Relaxed structures: Zr4VCN4

One point defect at a time was put into Zr4VCN4: N vacancy (site 4 of 4); Zr vacancy (site 1 of 4). The perfect cell has 30 atoms. Its lattice was held, and the atoms relaxed.

Zr4VCN4 (P1), relaxed in r2SCAN:
30
Lattice="-4.8115 -2.7779 0.0012 -4.8116 2.7782 0.0006 1.6064 -0.9246 -12.933" pbc="T T T"
Zr -6.414 0.002 -11.603
Zr -3.206 0.002 -11.604
Zr 0.002 0.002 -11.605
N -3.205 -1.851 -10.22
N -4.809 0.927 -10.22
N -1.601 0.927 -10.22
Zr -4.809 -0.925 -8.881
Zr -1.602 -0.925 -8.882
Zr -3.206 1.853 -8.882
N -6.414 0.001 -7.667
N -3.206 0.001 -7.667
N 0.002 0.001 -7.668
V -3.207 -1.851 -6.435
V -4.811 0.927 -6.435
V -1.603 0.927 -6.436
C -4.811 -0.925 -5.376
C -1.603 -0.925 -5.377
C -3.207 1.853 -5.377
Zr -6.415 0.001 -4.065
Zr -3.207 0.001 -4.066
Zr 0 0.001 -4.066
N -3.207 -1.852 -2.638
N -4.811 0.926 -2.638
N -1.604 0.926 -2.639
Zr -4.81 -0.926 -1.299
Zr -1.603 -0.926 -1.299
Zr -3.207 1.852 -1.299
N -6.416 0 -0.003
N -3.208 0 -0.003
N 0 0 -0.004

Zr4VCN4 (P1), relaxed in PBEsol:
30
Lattice="-4.7691 -2.7535 0.0015 -4.7691 2.7534 0.0008 1.5927 -0.9161 -12.8526" pbc="T T T"
N 1.593 -0.916 -12.85
N -4.766 -0.916 -12.849
N -1.587 -0.916 -12.85
Zr -6.357 0.002 -11.525
Zr -3.178 0.002 -11.525
Zr 0.002 0.002 -11.526
N -3.176 -1.835 -10.16
N -4.766 0.919 -10.16
N -1.587 0.919 -10.161
Zr -4.767 -0.917 -8.83
Zr -1.587 -0.917 -8.83
Zr -3.177 1.837 -8.83
N -6.357 0.001 -7.589
N -3.177 0.001 -7.59
N 0.002 0.001 -7.591
V -3.178 -1.835 -6.413
V -4.768 0.919 -6.413
V -1.589 0.919 -6.413
C -4.768 -0.917 -5.352
C -1.589 -0.917 -5.352
C -3.178 1.836 -5.352
Zr -6.358 0.001 -4.028
Zr -3.179 0.001 -4.028
Zr 0.001 0.001 -4.029
N -3.179 -1.835 -2.634
N -4.769 0.918 -2.634
N -1.589 0.918 -2.635
Zr -4.768 -0.918 -1.297
Zr -1.588 -0.918 -1.297
Zr -3.178 1.835 -1.297

A neutral N vacancy (site 4 of 4) in Zr4VCN4 (P1), 30-atom cell, relaxed in r2SCAN:
29
Lattice="-4.8115 -2.7779 0.0012 -4.8116 2.7782 0.0006 1.6064 -0.9246 -12.933" pbc="T T T"
Zr -4.809 -2.73 -11.603
Zr -6.453 -0.022 -11.602
Zr -3.164 -0.022 -11.605
N -3.208 -1.852 -10.217
N -6.413 -1.848 -10.216
Zr -4.809 -0.995 -8.86
Zr -7.956 -0.89 -8.86
Zr -1.662 -0.89 -8.869
N -6.4 0.011 -7.661
N -3.216 0.007 -7.662
N 0 -0.016 -7.663
V -3.201 -1.85 -6.451
V -1.6 0.921 -6.452
V -4.819 0.931 -6.426
C -4.811 -0.918 -5.378
C -1.597 -0.929 -5.373
C -3.213 1.849 -5.379
Zr -4.81 -2.772 -4.069
Zr -6.418 -0.003 -4.069
Zr -3.203 -0.001 -4.071
N -3.199 -1.847 -2.639
N -4.819 0.931 -2.637
N -1.604 0.917 -2.64
Zr -8.018 -0.924 -1.301
Zr -4.812 -0.927 -1.302
Zr -1.605 -0.925 -1.301
N -6.416 0.005 -0.012
N -3.204 -0.002 -0.014
N -0.004 -0.002 -0.013

A neutral N vacancy (site 4 of 4) in Zr4VCN4 (P1), 30-atom cell, relaxed in PBEsol:
29
Lattice="-4.7691 -2.7535 0.0015 -4.7691 2.7534 0.0008 1.5927 -0.9161 -12.8526" pbc="T T T"
N 1.587 -0.918 -12.851
N -4.767 -0.909 -12.85
Zr -4.767 -2.693 -11.533
Zr -6.407 -0.027 -11.533
Zr -3.126 -0.027 -11.535
N -6.356 -1.832 -10.158
N -3.178 -1.835 -10.159
Zr -4.766 -0.99 -8.807
Zr -7.883 -0.881 -8.806
Zr -1.65 -0.881 -8.812
N -6.346 0.008 -7.589
N -3.186 0.006 -7.59
N 0.001 -0.012 -7.591
V -3.174 -1.837 -6.422
V -4.774 0.922 -6.411
V -1.585 0.916 -6.423
C -4.768 -0.91 -5.354
C -1.583 -0.921 -5.351
C -3.185 1.832 -5.355
Zr -4.767 -2.749 -4.029
Zr -6.361 -0.003 -4.029
Zr -3.176 -0.001 -4.032
N -3.171 -1.83 -2.636
N -4.776 0.922 -2.634
N -1.589 0.909 -2.637
Zr -7.947 -0.916 -1.302
Zr -4.77 -0.919 -1.303
Zr -1.591 -0.917 -1.293
N -3.174 -0.003 0.001

A neutral Zr vacancy (site 1 of 4) in Zr4VCN4 (P1), 30-atom cell, relaxed in r2SCAN:
29
Lattice="-4.8115 -2.7779 0.0012 -4.8116 2.7782 0.0006 1.6064 -0.9246 -12.933" pbc="T T T"
N -1.601 -1.02 -12.878
N -4.726 -0.877 -12.878
N 1.524 -0.877 -12.88
Zr -6.414 -0.051 -11.625
Zr -3.16 0.028 -11.625
Zr -0.043 0.027 -11.626
N -3.206 -1.852 -10.261
N -4.809 0.928 -10.261
N -1.602 0.927 -10.233
Zr -4.819 -0.931 -8.899
Zr -1.601 -0.914 -8.9
Zr -3.196 1.847 -8.896
N -6.411 0.007 -7.663
N -3.209 -0.004 -7.664
N 0.002 0.001 -7.664
V -3.208 -1.837 -6.435
V -4.824 0.92 -6.436
V -1.59 0.919 -6.417
C -4.81 -0.925 -5.355
C -1.603 -0.926 -5.356
C -3.207 1.853 -5.377
Zr -6.441 -0.014 -4.019
Zr -3.207 0.031 -4.018
Zr 0.028 -0.015 -4.018
N -3.207 -1.724 -2.664
N -4.921 0.863 -2.664
N -1.493 0.863 -2.663
Zr -4.812 -0.926 -1.345
Zr -1.603 -0.926 -1.345

A neutral Zr vacancy (site 1 of 4) in Zr4VCN4 (P1), 30-atom cell, relaxed in PBEsol:
29
Lattice="-4.7691 -2.7535 0.0015 -4.7691 2.7534 0.0008 1.5927 -0.9161 -12.8526" pbc="T T T"
N -1.587 -0.997 -12.807
N -4.696 -0.876 -12.806
N 1.523 -0.876 -12.809
Zr -0.04 0.026 -11.55
Zr -6.357 -0.048 -11.549
Zr -3.134 0.027 -11.55
N -3.177 -1.835 -10.195
N -4.766 0.92 -10.195
N -1.587 0.919 -10.167
Zr -4.775 -0.922 -8.846
Zr -1.587 -0.907 -8.847
Zr -3.168 1.832 -8.843
N -6.354 0.006 -7.59
N -3.18 -0.004 -7.59
N 0.003 0.001 -7.59
V -3.179 -1.819 -6.411
V -4.781 0.912 -6.411
V -1.576 0.911 -6.395
C -3.179 1.837 -5.354
C -4.767 -0.917 -5.329
C -1.588 -0.917 -5.329
Zr -6.384 -0.014 -3.988
Zr -3.178 0.031 -3.988
Zr 0.028 -0.015 -3.988
N -3.179 -1.727 -2.654
N -4.862 0.864 -2.653
N -1.496 0.864 -2.654
Zr -4.769 -0.918 -1.328
Zr -1.589 -0.918 -1.329
